Relaxed structures: YVCoAu

In YVCoAu, every Au atom was replaced by Cu or Ag. Each began in the structure of YVCoAu, and the atoms and the lattice relaxed within its symmetry.

YVCoCu (Amm2), held on the lattice of YVCoAu, relaxed in PBE (GPAW):
{"group": "Amm2", "cell": {"a": 4.445, "b": 3.267, "c": 10.646}, "sites": [["Co", "2a", 0, 0, 0.9631], ["Cu", "2b", 0.5, 0, 0.0802], ["V", "2a", 0, 0, 0.6025], ["Y", "2b", 0.5, 0, 0.3542]]}
